Computed properties of K2Cd2SSe2 (C2/m)

K2Cd2SSe2 was derived from Rb2Cd2SSe2 (C2/m) by replacing Rb by K.

Method
We optimised the atoms and lattice with plane-wave r2SCAN in our DFT code, keeping the symmetry. We then ran the hybrid HSE06 (our DFT code) on the result. For comparison we relaxed it with PBEsol (our DFT code) and the machine-learned potential PET-OMAD-S.

Computing times, on virtual CPUs of a shared AMD EPYC server
Method | k-points | One run
r2SCAN (our DFT code) | 6×6×6 | 1.8 min on 1 CPU
PBEsol (our DFT code) | 6×6×6 | 47 s on 1 CPU
r2SCAN+SOC (our DFT code) | 6×6×6 | 2.7 min on 2 CPUs
mBEEF (VASP) | 6×6×6 | not given
HSE06 (our DFT code) | 3×3×3 | 55 s on 1 CPU
RS-DDH (VASP) | 3×3×3 | not given
PET-OMAD-S | n/a | under 1 s on 1 CPU
One run is the wall time to compute the 7-atom cell from scratch, at fixed geometry with those k-points, plus any analysis of its bands, orbitals and charges, which differs between methods. One run of RS-DDH (VASP) leaves out the run for its permittivity.

The formation energy's elemental references include the S8 molecule.

Properties
Property | r2SCAN | HSE06 | PBEsol | PET-OMAD-S
Band gap (eV) | 1.82 | 2.31 | 1.30 | n/a
Formation energy (eV/atom) | −1.076 | n/a | −0.875 | −0.871
Volume per atom (Å³) | 29.82 | n/a | 29.01 | 29.08
Bulk modulus (GPa) | n/a | n/a | 21 | 21
Harmonic-mean electron mass (m_e) | 0.235 | n/a | 0.195 | n/a
Long-wavelength refractive index | 2.16 | n/a | 2.31 | n/a
Shear modulus (GPa) | n/a | n/a | 8 | 8

In r2SCAN the gap is direct; the valence edge is mainly S p and Se p.

Stability
At 0 K, r2SCAN finds no imaginary vibration at the zone centre.

Structure
{"space_group": "C2/m (No. 12)", "abc_angstrom": [14.421, 4.326, 7.964], "angles": [90, 122.83, 90], "sites": [["S", "2a", 0, 0, 0], ["Se", "4i", 0.1859, 0, 0.7263], ["K", "4i", 0.5659, 0, 0.3288], ["Cd", "4i", 0.1915, 0, 0.0787]]}

K has 2 S at 3.12 and 2 Se at 3.43 Å; Cd has 1 S at 2.48 and 3 Se at 2.69 to 2.76 Å.